Relaxed structures: Ta

The crystal structure of Ta was changed from Pm-3n to fcc, hcp or bcc. The composition was held, and the atoms and the lattice relaxed within each structure's symmetry.

Ta (Pm-3n), relaxed in r2SCAN (VASP):
{"group": "Pm-3n", "cell": {"a": 5.293}, "sites": [["Ta", "2a", 0, 0, 0], ["Ta", "6c", 0, 0.5, 0.25]]}

Ta (Pm-3n), relaxed in LDA (GPAW):
{"group": "Pm-3n", "cell": {"a": 5.205}, "sites": [["Ta", "2a", 0, 0, 0], ["Ta", "6c", 0, 0.5, 0.25]]}

Ta (Pm-3n), relaxed in OFR2 (VASP):
{"group": "Pm-3n", "cell": {"a": 5.264}, "sites": [["Ta", "2a", 0, 0, 0], ["Ta", "6c", 0, 0.5, 0.25]]}

Ta (Fm-3m), unstable to distortion according to a learned potential, relaxed in r2SCAN (VASP):
{"group": "Fm-3m", "cell": {"a": 4.212}, "sites": [["Ta", "4a", 0, 0, 0]]}

Ta (Fm-3m), unstable to distortion according to a learned potential, relaxed in LDA (GPAW):
{"group": "Fm-3m", "cell": {"a": 4.139}, "sites": [["Ta", "4a", 0, 0, 0]]}

Ta (Fm-3m), unstable to distortion according to a learned potential, relaxed in OFR2 (VASP):
{"group": "Fm-3m", "cell": {"a": 4.186}, "sites": [["Ta", "4a", 0, 0, 0]]}

Ta (P63/mmc), unstable to distortion according to a learned potential, relaxed in r2SCAN (VASP):
{"group": "P6_3/mmc", "cell": {"a": 2.891, "c": 5.123}, "sites": [["Ta", "2c", "1/3", "2/3", 0.25]]}

Ta (P63/mmc), unstable to distortion according to a learned potential, relaxed in OFR2 (VASP):
{"group": "P6_3/mmc", "cell": {"a": 2.875, "c": 5.096}, "sites": [["Ta", "2c", "1/3", "2/3", 0.25]]}

Ta (Im-3m), relaxed in r2SCAN (VASP):
{"group": "Im-3m", "cell": {"a": 3.311}, "sites": [["Ta", "2a", 0, 0, 0]]}

Ta (Im-3m), relaxed in OFR2 (VASP):
{"group": "Im-3m", "cell": {"a": 3.291}, "sites": [["Ta", "2a", 0, 0, 0]]}
